Magnetic moments of LiMg6MnO8 (P4/mmm)

The starting structure is Materials Project mp-1032403.

VASP relaxed the atoms and the lattice in PBE+U, with PBE PAW potentials (Li_sv, O, Mg, Mn_pv), a 520 eV cutoff, Gaussian smearing of 0.05 eV, U = 3.9 eV on Mn d and 5×5×3 k-points along the computed cell's own vectors. r2SCAN was run once at that geometry, with no U, from the same starting spins. The spins are collinear and spin–orbit coupling is left out, so no moment has an orbital part. An atom's moment is the part within a sphere round it, so the atoms' moments needn't add up to the cell's. In a test, such moments on V to Ni lay typically 0.2 to 0.4 μB from measured ordered moments.

Computing times, on virtual CPUs of a shared server
Method | k-points | Work | Runs | Total CPU time
PBE+U (VASP) | 5×5×3 | 1 cell of 16 atoms, relaxed | 3 | 8.2 min
r2SCAN (VASP) | 5×5×3 | 1 cell of 16 atoms, fixed geometry | 1 | 4 min
A total includes any relaxation, mostly from another method's geometry, and further runs for band edges, spin states, other properties or references, whose cells and meshes can differ.

In a metal, r2SCAN tends to overstate moments. The PBE+U formation energy is against the pure elements, each relaxed by the same method but with no U on Mn. It includes the fitted corrections of Wang et al. (2021) that the Materials Project uses: −0.687 eV for each O and −1.668 eV for each Mn. In a test on known compounds, such values lay typically 0.05 eV per atom from measured enthalpies, and over 0.18 in one case of ten. It doesn't show whether the crystal is stable against other compounds.

The crystal is tetragonal (P4/mmm). Its 16-atom cell in fractional coordinates:
a, b, c = 4.24, 4.24, 8.496 Å; α, β, γ = 90°, 90°, 90°
Li 0 0 0.5
O 0 0 0.2302
O 0 0 0.7698
O 0.5 0.5 0.2467
O 0.5 0.5 0.7533
O 0 0.5 0
O 0 0.5 0.5
O 0.5 0 0
O 0.5 0 0.5
Mg 0.5 0.5 0
Mg 0.5 0.5 0.5
Mg 0 0.5 0.2622
Mg 0 0.5 0.7378
Mg 0.5 0 0.2622
Mg 0.5 0 0.7378
Mn 0 0 0

Spin moments in μB, in the same order of atoms:
PBE+U: 0.00 −0.03 −0.03 0.00 0.00 −0.01 −0.01 −0.01 −0.01 0.00 0.00 0.00 0.00 0.00 0.00 3.98
r2SCAN: 0.00 0.00 0.00 0.00 0.00 0.02 0.00 0.02 0.00 0.00 0.00 0.00 0.00 0.00 0.00 3.82

Property | Method and value
Net spin moment of the 16-atom cell | PBE+U gives 4.00 μB, r2SCAN gives 4.00 μB
Formation energy | PBE+U gives −2.824 eV/atom
Volume | PBE+U gives 9.55 Å³ per atom

In PBE+U the state given has parallel spins, and no gap or one of under 0.1 eV. Its spins started with sizes of 5 μB on Mn. The crystal was relaxed from a start with parallel spins. No other order was tried, so the true one is left open. The relaxation kept the symmetry of the atoms and their starting spins. Any distortions of under 0.02 Å were then averaged out.